Orthorhombic Ga2AlNSb2 from first principles

This crystal was built from Ga2AlAsSb2 (Imm2; itself made from GaSb by substitution) by replacing As by N.

Method
We optimised the atoms and lattice with plane-wave PBE in VASP, keeping the symmetry. For comparison we relaxed it with the machine-learned potential PET-OMat-S.

Computing times, on virtual CPUs of a shared server
Method | k-points | Work | Runs | Total CPU time
PBE (VASP) | 9×9×9 | 4 cells of 6 atoms, relaxed | 28 | 60 min
PET-OMat-S | n/a | 4 cells of 6 atoms, relaxed, some with phonons and elastic constants | 116 | 0.5 min
This crystal was computed as one of a series. A total includes any relaxation, mostly from another method's geometry, and further runs for band edges, spin states, other properties or references, whose cells and meshes can differ.

An atom moved by 0.8 Å as the cell relaxed, so its bonds may not be those that it was built with. The cell's proportions changed by 34% as it relaxed. A machine-learned potential finds that this structure, once disturbed, distorts and gains at least 71 meV per atom. The density of states is a broadened average over interpolated bands, and can be 20% or more from the value at the Fermi level itself.

Structure
The crystal is orthorhombic (Imm2). Its primitive cell in JSON:
{"lattice_angstrom": [[0.0, 3.3071, 0.0], [4.3194, 0.0, 0.0], [2.1597, 1.6536, -9.3427]], "species": ["Al", "Ga", "Ga", "N", "Sb", "Sb"], "fractional": [[0.3697, 0.3697, 0.2606], [0.9481, 0.9481, 0.1038], [0.6597, 0.6597, 0.6805], [0.9181, 0.4181, 0.1638], [0.2785, 0.7785, 0.443], [0.5759, 0.0759, 0.8482]]}

Stability
At 0 K, PET-OMat-S finds almost no stiffness against one strain.

Properties
Property | PBE | PET-OMat-S
Formation energy (eV/atom) | −0.040 | −0.044
Volume per atom (Å³) | 22.24 | 22.32
Density of states at E_F (states/eV per atom) | 0.31 | n/a

It has no band gap in PBE.